Ba3PbV2O8 (Amm2)

This crystal was built from Ba2VO4 (I4/mmm) by replacing 25% of the Ba by Pb in an ordered pattern.

Method
Our DFT code relaxed the cell in r2SCAN, with our DFT code's soft PAW datasets, plane waves to 500 eV, Gaussian smearing of 0.1 eV. That geometry also served for the hybrid HSE06 (our DFT code). A copy was also relaxed with PBEsol (our DFT code).

Computing times, on virtual CPUs of a shared AMD EPYC server
Method | k-points | One run
r2SCAN (our DFT code) | 6×6×6 | 3.7 min on 2 CPUs
r2SCAN (VASP) | 6×6×6 | not given
PBEsol (our DFT code) | 6×6×6 | 3.7 min on 1 CPU
HSE06 (our DFT code) | 6×6×6 | 2.4 min on 12 CPUs
PBEsol+DMFT (w2dynamics) | 6×6×6 | not given
One run is the wall time to compute the 14-atom cell from scratch, at fixed geometry with those k-points, plus any analysis of its bands, orbitals and charges, which differs between methods. DMFT's k-points and times are for primitive cells, which can have fewer atoms, and one run covers its bands and all the iterations of its loop.

Spin-orbit coupling is left out of the properties listed below, though the crystal holds Pb. Bulk Ba3PbV2O8 was computed with parallel spins. At its relaxed geometry under PBEsol, one antiparallel start ends within 15 meV per magnetic atom, so the true order is left open. That test may not hold for r2SCAN, which finds much larger moments.

Properties
Method | Band gap (eV) | Formation energy (eV/atom) | Spin moment per atom (μB) | Volume per atom (Å³)
r2SCAN | 0.30 | −2.671 | 0.14 | 14.83
HSE06 | 2.28 | n/a | 0.14 | n/a
PBEsol | 0.00 | −2.502 | 0.11 | 14.21

In r2SCAN the valence edge is mainly V d and O p; the conduction edge is mainly V d. Dynamical mean-field theory (PBEsol+DMFT in w2dynamics; U = 5.8 eV and J = 0.64 eV on V d; a static U of 8 eV on O p) describes the paramagnet at 600 K. Such results depend on U and J, and some true Mott insulators stay metals. The paramagnet is a bad metal, in which d electrons of V scatter too strongly to form quasiparticles, so it has no mass enhancement. It has unscreened d moments of up to 1.0 μB.

Stability
At 0 K, the machine-learned potential MACE-MPA-0 finds it unstable, with imaginary vibration at the zone centre (down to 44i cm⁻¹). Its r2SCAN energy of mixing from Ba2VO4 and Pb2VO4 in the I4/mmm structure is −11 meV/atom.

Structure
Orthorhombic, Amm2 (No. 38), with a = 5.585 Å, b = 5.584 Å, c = 13.315 Å
O 8f (0.248, 0.241, 0.4974), 2a (0, 0, 0.1362), 2b (1/2, 0, 0.6481), 2b (1/2, 0, 0.3498), 2a (0, 0, 0.8568)
V 2a (0, 0, 0.9990), 2b (1/2, 0, 0.4981)
Pb 2a (0, 0, 0.3738)
Ba 2b (1/2, 0, 0.8541), 2b (1/2, 0, 0.1463), 2a (0, 0, 0.6481)